Hexagonal LaAuAl from first principles

This crystal was modelled from LaAuGe (P63mc) by replacing Ge by Al.

VASP relaxed the cell in r2SCAN, with PBE PAW potentials (Al, La, Au), a 500 eV cutoff, Gaussian smearing of 0.1 eV. That geometry also served for PBEsol (Quantum ESPRESSO). A copy was also relaxed with PBE (VASP) and the machine-learned potential SevenNet-l3i5.

Computing times, on virtual CPUs of a shared server
Method | k-points | One run
r2SCAN (VASP) | 9×9×5 | not given
PBE (VASP) | 9×9×5 | not given
PBEsol (Quantum ESPRESSO) | 9×9×5 | 4.9 min on 4 CPUs
SevenNet-l3i5 | n/a | under 1 s on 1 CPU
One run is the wall time to compute the 6-atom cell from scratch, at fixed geometry with those k-points, plus any analysis of its bands, orbitals and charges, which differs between methods.

A machine-learned potential finds that this structure, once disturbed, distorts and gains at least 48 meV per atom. The density of states is a broadened average over interpolated bands, and can be 20% or more from the value at the Fermi level itself.

{"space_group": "P63/mmc (No. 194)", "abc_angstrom": [4.585, 4.585, 8.038], "angles": [90, 90, 120], "sites": [["Al", "2d", 0.6667, 0.3333, 0.25], ["La", "2a", 0, 0, 0], ["Au", "2c", 0.3333, 0.6667, 0.25]]}

At 0 K, PBE finds no imaginary vibration at the zone centre, though SevenNet-l3i5 finds it unstable, with imaginary vibration in a supercell of 48 atoms (down to 30i cm⁻¹).

Property | r2SCAN | PBE | SevenNet-l3i5 | PBEsol
Formation energy (eV/atom) | −0.770 | −0.712 | −0.727 | n/a
Volume per atom (Å³) | 24.39 | 24.45 | 24.81 | n/a
Bulk modulus (GPa) | n/a | n/a | 61 | n/a
Density of states at E_F (states/eV per atom) | 0.92 | 0.97 | n/a | 1.03
Highest phonon at Γ (cm⁻¹) | n/a | 254 | 227 | n/a

It has no band gap in r2SCAN. r2SCAN in the program GPAW has no result, as it didn't converge within the allowed steps. r2SCAN+D3(BJ) in the program GPAW has no result, as it didn't converge within the allowed steps.